Relaxed structures: ScTaO4

One point defect at a time was put into ScTaO4: O vacancy (4-fold site); Sc vacancy; Ta vacancy. The perfect cell has 24 atoms. Its lattice was held, and the atoms relaxed.

A neutral O vacancy (4-fold site) in ScTaO4 (C2/c), 24-atom cell, relaxed in PBE:
23
Lattice="-0.153 -5.3855 -3.7052 -0.153 5.3855 -3.7052 6.7994 0 -0.0808" pbc="T T T"
O 0.601 -0.375 -6.526
Ta 5.667 1.102 -6.519
O 5.522 -2.243 -5.065
O 2.111 3.13 -4.967
Ta 4.084 -1.093 -4.695
O 5.74 0.375 -4.709
Sc 4.079 3.973 -4.659
Sc 0.684 -1.477 -4.649
O 2.381 0.392 -4.643
O 6.017 3.091 -4.453
O 2.604 -2.234 -4.395
O 0.481 -3.13 -3.145
O 3.878 2.332 -3.118
O 4.156 -0.352 -2.865
Sc 2.392 -3.911 -2.811
Ta 2.482 1.093 -2.804
Sc 5.837 1.459 -2.825
O 0.71 -0.359 -2.721
O 4.339 -3.196 -2.555
O 1.001 2.236 -2.49
O 2.607 0.357 -0.957
Ta 0.821 -1.121 -0.923
O 5.758 0.33 -0.897

A neutral Sc vacancy in ScTaO4 (C2/c), 24-atom cell, spin-polarized, relaxed in PBE:
23
Lattice="-0.153 -5.3855 -3.7052 -0.153 5.3855 -3.7052 6.7994 0 -0.0808" pbc="T T T"
O 0.594 -0.24 -6.639
Ta 5.718 1.145 -6.626
O 3.929 -0.384 -6.521
O 2.143 3.127 -4.959
O 5.288 -2.476 -4.939
O 5.65 0.41 -4.799
Ta 4.058 -0.999 -4.682
Sc 4.058 3.967 -4.682
O 2.467 0.41 -4.565
O 2.829 -2.476 -4.425
O 5.973 3.127 -4.405
O 3.906 2.259 -3.172
O 0.523 -3.093 -2.938
Sc 5.865 1.41 -2.891
Sc 2.405 -3.976 -2.768
O 4.188 -0.384 -2.843
Ta 2.398 1.145 -2.738
O 0.723 -0.24 -2.644
O 0.947 2.292 -2.64
O 4.364 -3.127 -2.487
O 2.584 0.351 -0.972
O 5.839 0.351 -0.982
Ta 0.812 -1.142 -0.936

A neutral Ta vacancy in ScTaO4 (C2/c), 24-atom cell, spin-polarized, relaxed in PBE:
23
Lattice="-0.153 -5.3855 -3.7052 -0.153 5.3855 -3.7052 6.7994 0 -0.0808" pbc="T T T"
Ta 5.688 1.102 -6.664
O 3.912 -0.368 -6.438
O 0.469 -0.194 -6.275
O 2.365 2.981 -5.168
O 5.513 -2.324 -4.968
O 5.732 0.376 -4.785
Ta 4.058 -1.169 -4.682
Sc 0.659 -1.555 -4.642
O 2.385 0.376 -4.579
O 2.604 -2.324 -4.396
O 5.752 2.981 -4.196
O 0.462 -3.059 -3.095
O 3.895 2.295 -3.134
O 0.848 -0.194 -3.008
O 4.205 -0.368 -2.926
Sc 2.33 -4.03 -2.821
Sc 5.94 1.355 -2.837
Ta 2.429 1.102 -2.7
O 4.375 -3.09 -2.524
O 1.009 2.326 -2.483
Sc 4.211 -1.258 -0.977
O 2.69 0.38 -0.967
O 5.732 0.38 -0.986
